Relaxed structures: Pb3HfTi2S9

In Pb3HfTi2S9, every Ti atom was replaced by Zr or Sn. Each began in the structure of Pb3HfTi2S9, and the atoms and the lattice relaxed within its symmetry.

Pb3HfZr2S9 (Cmmm), unstable to distortion according to a learned potential, relaxed in PBEsol (GPAW):
{"group": "Cmmm", "cell": {"a": 6.925, "b": 21.773, "c": 4.884}, "sites": [["Hf", "2c", 0, 0.5, 0.5], ["Pb", "2a", 0, 0, 0], ["Pb", "4i", 0, 0.2984, 0], ["S", "2b", 0, 0.5, 0], ["S", "4f", 0.25, 0.25, 0.5], ["S", "4i", 0, 0.1756, 0], ["S", "8q", 0.2426, 0.0797, 0.5], ["Zr", "4j", 0, 0.1584, 0.5]]}

Pb3HfSn2S9 (Cmmm), unstable to distortion according to a learned potential, relaxed in PBEsol (GPAW):
{"group": "Cmmm", "cell": {"a": 6.864, "b": 22.227, "c": 4.88}, "sites": [["Hf", "2c", 0, 0.5, 0.5], ["Pb", "2a", 0, 0, 0], ["Pb", "4i", 0, 0.2991, 0], ["S", "2b", 0, 0.5, 0], ["S", "4f", 0.25, 0.25, 0.5], ["S", "4i", 0, 0.1786, 0], ["S", "8q", 0.2326, 0.0751, 0.5], ["Sn", "4j", 0, 0.1585, 0.5]]}

Pb3HfZr2S9 (Cmmm), held on the lattice of Pb3HfTi2S9, relaxed in r2SCAN (VASP):
{"group": "Cmmm", "cell": {"a": 6.862, "b": 20.995, "c": 4.809}, "sites": [["Hf", "2c", 0, 0.5, 0.5], ["Pb", "2a", 0, 0, 0], ["Pb", "4i", 0, 0.3084, 0], ["S", "2b", 0, 0.5, 0], ["S", "4f", 0.25, 0.25, 0.5], ["S", "4i", 0, 0.1788, 0], ["S", "8q", 0.2452, 0.0807, 0.5], ["Zr", "4j", 0, 0.1608, 0.5]]}

Pb3HfZr2S9 (Cmmm), held on the lattice of Pb3HfTi2S9, relaxed in PBEsol (GPAW):
{"group": "Cmmm", "cell": {"a": 6.754, "b": 20.793, "c": 4.785}, "sites": [["Hf", "2c", 0, 0.5, 0.5], ["Pb", "2a", 0, 0, 0], ["Pb", "4i", 0, 0.3098, 0], ["S", "2b", 0, 0.5, 0], ["S", "4f", 0.25, 0.25, 0.5], ["S", "4i", 0, 0.1798, 0], ["S", "8q", 0.2448, 0.0811, 0.5], ["Zr", "4j", 0, 0.1619, 0.5]]}
